Crystal record: B2AlP2Sb (I-4m2)

This crystal was modelled from Ga2AlP2Sb (I-4m2; itself made from GaP by substitution) by replacing Ga by B.

Method
We optimised the atoms and lattice with plane-wave PBEsol in VASP, keeping the symmetry. We then ran the hybrid HSE06@PBE (GPAW) on the result. For comparison we relaxed it with the machine-learned potential PET-OMAD-S.

Computing times, on virtual CPUs of a shared Intel Xeon server
Method | k-points | One run
PBEsol (VASP) | 8×8×8 | not given
HSE06@PBE (GPAW) | 4×4×4 | 4.1 min on 2 CPUs
PET-OMAD-S | n/a | under 1 s on 1 CPU
One run is the wall time to compute the 6-atom cell from scratch, at fixed geometry with those k-points, plus any analysis of its bands, orbitals and charges, which differs between methods.

The formation energy's elemental references include orthorhombic P. The hardness isn't simulated, but is estimated as 0.151 times the shear modulus, by Teter's empirical rule. In tests on known covalent crystals, that was typically within 20% of the measured hardness, and at times 50% off. It leaves out the hardening of real samples by alloying, dopants and other defects.

Properties
Band gap (eV): PBEsol gives 0.09, HSE06@PBE gives 0.87
Formation energy (eV/atom): PBEsol gives −0.009, PET-OMAD-S gives −0.037
Volume per atom (Å³): PBEsol gives 16.48, PET-OMAD-S gives 16.31
Bulk modulus (GPa): PBEsol gives 110, PET-OMAD-S gives 107
Vickers hardness estimate (GPa): PBEsol gives 11.5, PET-OMAD-S gives 9.9

The PBEsol gap is so narrow that the bands may be crossed or inverted.

Stability
At 0 K, PBEsol finds no imaginary vibration at the zone centre.

Structure
data_B2AlP2Sb
_symmetry_space_group_name_H-M 'I-4m2'
_symmetry_Int_Tables_number 119
_cell_length_a 3.558
_cell_length_b 3.558
_cell_length_c 15.623
_cell_angle_alpha 90
_cell_angle_beta 90
_cell_angle_gamma 90
loop_
_atom_site_label
_atom_site_fract_x
_atom_site_fract_y
_atom_site_fract_z
Al1 0 0 0
P1 0.5 0 0.0959
B1 0 0 0.3377
Sb1 0 0.5 0.25